HfZrCu2Ga2 (P-6m2)

This crystal was derived from HfCuGa (P63/mmc) by making a 2 + 2 superlattice of Hf and Zr (0001) planes.

r2SCAN: meta-GGA DFT (our DFT code), gave the structure
HSE06: hybrid DFT (our DFT code), relaxed for itself
PBEsol: plane-wave DFT (our DFT code), relaxed for itself

Computing times, on virtual CPUs of a shared AMD EPYC server
Method | k-points | One run
r2SCAN (our DFT code) | 9×9×3 | 99 s on 1 CPU
r2SCAN (GPAW) | 9×9×3 | not given
PBEsol (our DFT code) | 9×9×3 | 71 s on 1 CPU
OFR2 (VASP) | 9×9×3 | not given
r2SCAN+SOC (our DFT code) | 9×9×3 | 2.7 min on 2 CPUs
HSE06 (our DFT code) | 9×9×3 | 78 s on 12 CPUs
One run is the wall time to compute the 12-atom cell from scratch, at fixed geometry with those k-points, plus any analysis of its bands, orbitals and charges, which differs between methods.

A machine-learned potential finds that this structure, once disturbed, distorts and gains at least 18 meV per atom. HSE06 tends to make a metal's bands too wide and its moments too large, so a GGA is often nearer to measurement. The density of states is a broadened average over interpolated bands, and can be 20% or more from the value at the Fermi level itself.

Formation energy (eV/atom): r2SCAN gives −0.457, HSE06 gives −0.444, PBEsol gives −0.446
Volume per atom (Å³): r2SCAN gives 16.23, HSE06 gives 16.49, PBEsol gives 15.89
Bulk modulus (GPa): PBEsol gives 137
Density of states within 0.4 eV of E_F (states/eV per atom): r2SCAN gives 0.62, HSE06 gives 0.51, PBEsol gives 0.67
Shear modulus (GPa): PBEsol gives 75
Debye temperature from elasticity (K): PBEsol gives 374

It has no band gap in r2SCAN. It has none in HSE06 either.

At 0 K, PBEsol finds it unstable, with imaginary vibration at the zone centre (down to 104i cm⁻¹).

The crystal is hexagonal (P-6m2). Its primitive cell in extended XYZ format, in Å:
12
Lattice="4.1913 0 0 -2.0957 3.6298 0 0 0 12.8015" pbc="T T T"
Cu 0 2.42 1.6
Cu 0 2.42 8.001
Cu 2.096 1.21 4.95
Cu 2.096 1.21 11.052
Ga 0 2.42 4.816
Ga 0 2.42 11.186
Ga 2.096 1.21 1.6
Ga 2.096 1.21 8.001
Zr 0 0 12.78
Zr 0 0 3.222
Hf 0 0 6.421
Hf 0 0 9.581